Relaxed structures: MgCu2SnSe4

In MgCu2SnSe4, one Sn atom in 4 was replaced by In or Sb. All runs used one cell of 32 atoms, in which the atoms and the lattice relaxed.

MgCu2SnSe4 (I-42m), relaxed in LDA (SIESTA):
{"group": "I-42m", "cell": {"a": 5.785, "c": 11.163}, "sites": [["Cu", "4d", 0, 0.5, 0.25], ["Mg", "2a", 0, 0, 0], ["Se", "8i", 0.2482, 0.2482, 0.8587], ["Sn", "2b", 0, 0, 0.5]]}

In substituting for Sn in MgCu2SnSe4 (I-42m), 1 in 4, relaxed in r2SCAN (VASP):
{"group": "I-4m2", "cell": {"a": 8.173, "c": 22.975}, "sites": [["Cu", "16j", 0.2476, 0.2512, 0.6246], ["In", "2a", 0, 0, 0], ["Mg", "4e", 0, 0, 0.2473], ["Mg", "4f", 0, 0.5, 0.5017], ["Se", "8i", 0, 0.2472, 0.683], ["Se", "8i", 0, 0.2499, 0.4315], ["Se", "8i", 0, 0.252, 0.9312], ["Se", "8i", 0, 0.2525, 0.1801], ["Sn", "2b", 0, 0, 0.5], ["Sn", "2c", 0, 0.5, 0.25], ["Sn", "2d", 0, 0.5, 0.75]]}

In substituting for Sn in MgCu2SnSe4 (I-42m), 1 in 4, relaxed in PBEsol (GPAW):
{"group": "I-4m2", "cell": {"a": 8.137, "c": 22.844}, "sites": [["Cu", "16j", 0.2476, 0.2512, 0.6247], ["In", "2a", 0, 0, 0], ["Mg", "4e", 0, 0, 0.2472], ["Mg", "4f", 0, 0.5, 0.5015], ["Se", "8i", 0, 0.2471, 0.6819], ["Se", "8i", 0, 0.2498, 0.4305], ["Se", "8i", 0, 0.2513, 0.9305], ["Se", "8i", 0, 0.2526, 0.179], ["Sn", "2b", 0, 0, 0.5], ["Sn", "2c", 0, 0.5, 0.25], ["Sn", "2d", 0, 0.5, 0.75]]}

In substituting for Sn in MgCu2SnSe4 (I-42m), 1 in 4, relaxed in LDA (SIESTA):
{"group": "I-4m2", "cell": {"a": 8.131, "c": 22.547}, "sites": [["Cu", "16j", 0.2476, 0.2514, 0.6247], ["In", "2a", 0, 0, 0], ["Mg", "4e", 0, 0, 0.2472], ["Mg", "4f", 0, 0.5, 0.5013], ["Se", "8i", 0, 0.2451, 0.6809], ["Se", "8i", 0, 0.2505, 0.1781], ["Se", "8i", 0, 0.2518, 0.4295], ["Se", "8i", 0, 0.2522, 0.9302], ["Sn", "2b", 0, 0, 0.5], ["Sn", "2c", 0, 0.5, 0.25], ["Sn", "2d", 0, 0.5, 0.75]]}

Sb substituting for Sn in MgCu2SnSe4 (I-42m), 1 in 4, relaxed in r2SCAN (VASP):
{"group": "I-4m2", "cell": {"a": 8.213, "c": 22.931}, "sites": [["Cu", "16j", 0.2478, 0.2499, 0.6254], ["Mg", "4e", 0, 0, 0.2478], ["Mg", "4f", 0, 0.5, 0.0002], ["Sb", "2a", 0, 0, 0], ["Se", "8i", 0, 0.2476, 0.6829], ["Se", "8i", 0, 0.2492, 0.4314], ["Se", "8i", 0, 0.2521, 0.1808], ["Se", "8i", 0, 0.2592, 0.9288], ["Sn", "2b", 0, 0, 0.5], ["Sn", "2c", 0, 0.5, 0.25], ["Sn", "2d", 0, 0.5, 0.75]]}

Sb substituting for Sn in MgCu2SnSe4 (I-42m), 1 in 4, relaxed in PBEsol (GPAW):
{"group": "I-4m2", "cell": {"a": 8.188, "c": 22.748}, "sites": [["Cu", "16j", 0.2483, 0.2496, 0.6254], ["Mg", "4e", 0, 0, 0.2481], ["Mg", "4f", 0, 0.5, 0.0004], ["Sb", "2a", 0, 0, 0], ["Se", "8i", 0, 0.2481, 0.6817], ["Se", "8i", 0, 0.2492, 0.4303], ["Se", "8i", 0, 0.252, 0.1798], ["Se", "8i", 0, 0.2584, 0.9281], ["Sn", "2b", 0, 0, 0.5], ["Sn", "2c", 0, 0.5, 0.25], ["Sn", "2d", 0, 0.5, 0.75]]}

Sb substituting for Sn in MgCu2SnSe4 (I-42m), 1 in 4, relaxed in LDA (SIESTA):
{"group": "I-4m2", "cell": {"a": 8.191, "c": 22.398}, "sites": [["Cu", "16j", 0.2483, 0.2498, 0.6255], ["Mg", "4e", 0, 0, 0.2478], ["Mg", "4f", 0, 0.5, 0.001], ["Sb", "2a", 0, 0, 0], ["Se", "8i", 0, 0.2458, 0.6808], ["Se", "8i", 0, 0.25, 0.1786], ["Se", "8i", 0, 0.2508, 0.429], ["Se", "8i", 0, 0.2612, 0.9274], ["Sn", "2b", 0, 0, 0.5], ["Sn", "2c", 0, 0.5, 0.25], ["Sn", "2d", 0, 0.5, 0.75]]}
